Relaxed structures: EuSrAsI

Films of EuSrAsI with (11-20) faces were cut to different thicknesses. Each has the bulk's composition, and bare surfaces. The in-plane lattice was held at the bulk's, and all atoms relaxed.

The (11-20) surface of EuSrAsI (R3m), 4.5 Å film, spin-polarized, relaxed in PBEsol (VASP):
8
Lattice="7.9899 0 0 -2.4885 7.3114 0 0 0 15.2295" pbc="T T F"
I 4.162 5.435 6.271
As 1.34 1.868 6.604
Sr 3.731 0.088 6.704
Eu -0.981 3.576 6.877
Eu -2.225 7.232 8.352
Sr 2.486 3.744 8.526
As 0.096 5.524 8.625
I 5.407 1.779 8.959

The (11-20) surface of EuSrAsI (R3m), 8.9 Å film, spin-polarized, relaxed in PBEsol (VASP):
16
Lattice="7.9899 0 0 -2.4885 7.3114 0 0 0 19.6884" pbc="T T F"
As 1.291 1.808 6.501
I 4.185 5.503 6.505
Sr 3.656 0.009 6.624
Eu -0.927 3.625 6.753
Eu 0.328 0.12 8.646
Sr 2.463 3.566 8.622
As 0.087 5.486 8.713
I 5.42 1.818 8.791
I 4.176 5.473 10.897
As 1.331 1.83 10.976
Eu -0.916 3.776 11.043
Sr 1.219 7.222 11.066
Eu -2.171 7.281 12.936
Sr 2.412 3.665 13.065
I 5.429 1.847 13.183
As 0.047 5.464 13.187
